Relaxed structures: PbBr2

Biaxial strain was applied to PbBr2 in the (001) plane. Positive strain is tensile. The atoms and the rest of the lattice relaxed, so that the only stress is the imposed one.

PbBr2 (P42/mnm), relaxed in PBEsol (VASP):
{"group": "P4_2/mnm", "cell": {"a": 7.05, "c": 4.515}, "sites": [["Br", "4f", 0.1992, 0.8008, 0.5], ["Pb", "2a", 0, 0, 0]]}

PbBr2 (P42/mnm), -1% biaxial strain in the (001) plane, relaxed in PBEsol (VASP):
{"group": "P4_2/mnm", "cell": {"a": 6.979, "c": 4.575}, "sites": [["Br", "4f", 0.1976, 0.8024, 0.5], ["Pb", "2a", 0, 0, 0]]}

PbBr2 (P42/mnm), -0.5% biaxial strain in the (001) plane, relaxed in PBEsol (VASP):
{"group": "P4_2/mnm", "cell": {"a": 7.015, "c": 4.545}, "sites": [["Br", "4f", 0.1984, 0.8016, 0.5], ["Pb", "2a", 0, 0, 0]]}

PbBr2 (P42/mnm), +0.5% biaxial strain in the (001) plane, relaxed in PBEsol (VASP):
{"group": "P4_2/mnm", "cell": {"a": 7.085, "c": 4.486}, "sites": [["Br", "4f", 0.1999, 0.8001, 0.5], ["Pb", "2a", 0, 0, 0]]}

PbBr2 (P42/mnm), +1% biaxial strain in the (001) plane, relaxed in PBEsol (VASP):
{"group": "P4_2/mnm", "cell": {"a": 7.12, "c": 4.458}, "sites": [["Br", "4f", 0.2006, 0.7994, 0.5], ["Pb", "2a", 0, 0, 0]]}

PbBr2 (P42/mnm), +1% biaxial strain in the (001) plane, other dimensions held, relaxed in PBEsol (VASP):
{"group": "P4_2/mnm", "cell": {"a": 7.12, "c": 4.515}, "sites": [["Br", "4f", 0.1992, 0.8008, 0.5], ["Pb", "2a", 0, 0, 0]]}
